Relaxed structures: Fe4Co3Ni

A uniaxial stress strained Fe4Co3Ni along [010]. Positive strain is tensile. The atoms and the rest of the lattice relaxed, so that the only stress is the imposed one.

Fe4Co3Ni (Cmmm), spin-polarized, relaxed in PBE (VASP):
{"group": "Cmmm", "cell": {"a": 5.665, "b": 11.268, "c": 2.88}, "sites": [["Co", "2d", 0, 0, 0.5], ["Co", "4j", 0, 0.252, 0.5], ["Fe", "8p", 0.2473, 0.1257, 0], ["Ni", "2c", 0, 0.5, 0.5]]}

Fe4Co3Ni (Cmmm), -1.5% uniaxial strain along [010], spin-polarized, relaxed in PBE (VASP):
{"group": "Cmmm", "cell": {"a": 5.68, "b": 11.099, "c": 2.909}, "sites": [["Co", "2d", 0, 0, 0.5], ["Co", "4j", 0, 0.2524, 0.5], ["Fe", "8p", 0.247, 0.1255, 0], ["Ni", "2c", 0, 0.5, 0.5]]}

Fe4Co3Ni (Cmmm), -0.75% uniaxial strain along [010], spin-polarized, relaxed in PBE (VASP):
{"group": "Cmmm", "cell": {"a": 5.675, "b": 11.184, "c": 2.893}, "sites": [["Co", "2d", 0, 0, 0.5], ["Co", "4j", 0, 0.2522, 0.5], ["Fe", "8p", 0.2471, 0.1256, 0], ["Ni", "2c", 0, 0.5, 0.5]]}

Fe4Co3Ni (Cmmm), +0.75% uniaxial strain along [010], spin-polarized, relaxed in PBE (VASP):
{"group": "Cmmm", "cell": {"a": 5.652, "b": 11.353, "c": 2.868}, "sites": [["Co", "2d", 0, 0, 0.5], ["Co", "4j", 0, 0.2517, 0.5], ["Fe", "8p", 0.2475, 0.1258, 0], ["Ni", "2c", 0, 0.5, 0.5]]}

Fe4Co3Ni (Cmmm), +1.5% uniaxial strain along [010], spin-polarized, relaxed in PBE (VASP):
{"group": "Cmmm", "cell": {"a": 5.638, "b": 11.437, "c": 2.857}, "sites": [["Co", "2d", 0, 0, 0.5], ["Co", "4j", 0, 0.2514, 0.5], ["Fe", "8p", 0.2478, 0.1259, 0], ["Ni", "2c", 0, 0.5, 0.5]]}

Fe4Co3Ni (Cmmm), +1.5% uniaxial strain along [010], other dimensions held, spin-polarized, relaxed in PBE (VASP):
{"group": "Cmmm", "cell": {"a": 5.665, "b": 11.437, "c": 2.88}, "sites": [["Co", "2d", 0, 0, 0.5], ["Co", "4j", 0, 0.2516, 0.5], ["Fe", "8p", 0.2476, 0.1258, 0], ["Ni", "2c", 0, 0.5, 0.5]]}
